Relaxed structures: AgAsSe

In AgAsSe, every Ag atom was replaced by Cu or Au. Each began in the structure of AgAsSe, and the atoms and the lattice relaxed within its symmetry.

AgAsSe (P21/m), unstable to distortion according to a learned potential, relaxed in PBEsol (GPAW):
{"group": "P2_1/m", "cell": {"a": 3.987, "b": 3.83, "c": 8.005, "beta": 96.98}, "sites": [["Ag", "2e", 0.1013, 0.25, 0.6385], ["As", "2e", 0.291, 0.25, 0.0052], ["Se", "2e", 0.3753, 0.25, 0.3147]]}

CuAsSe (P21/m), unstable to distortion according to a learned potential, relaxed in PBEsol (GPAW):
{"group": "P2_1/m", "cell": {"a": 3.593, "b": 3.592, "c": 8.099, "beta": 90.83}, "sites": [["As", "2e", 0.2591, 0.25, 0.954], ["Cu", "2e", 0.2569, 0.25, 0.6573], ["Se", "2e", 0.2439, 0.25, 0.3535]]}

AuAsSe (P21/m), unstable to distortion according to a learned potential, relaxed in PBEsol (GPAW):
{"group": "P2_1/m", "cell": {"a": 3.917, "b": 3.755, "c": 8.153, "beta": 91.59}, "sites": [["As", "2e", 0.289, 0.25, 0.9798], ["Au", "2e", 0.2536, 0.25, 0.6676], ["Se", "2e", 0.2442, 0.25, 0.3394]]}

CuAsSe (P21/m), held on the lattice of AgAsSe, relaxed in r2SCAN (VASP):
{"group": "P2_1/m", "cell": {"a": 4.097, "b": 3.878, "c": 8.155, "beta": 96.07}, "sites": [["As", "2e", 0.3007, 0.25, 0.0139], ["Cu", "2e", 0.1674, 0.75, 0.4577], ["Se", "2e", 0.3431, 0.25, 0.3231]]}

CuAsSe (P21/m), held on the lattice of AgAsSe, relaxed in PBEsol (GPAW):
{"group": "P2_1/m", "cell": {"a": 3.966, "b": 3.822, "c": 7.981, "beta": 96.69}, "sites": [["As", "2e", 0.2893, 0.25, 0.009], ["Cu", "2e", 0.1386, 0.75, 0.4409], ["Se", "2e", 0.3593, 0.25, 0.3228]]}
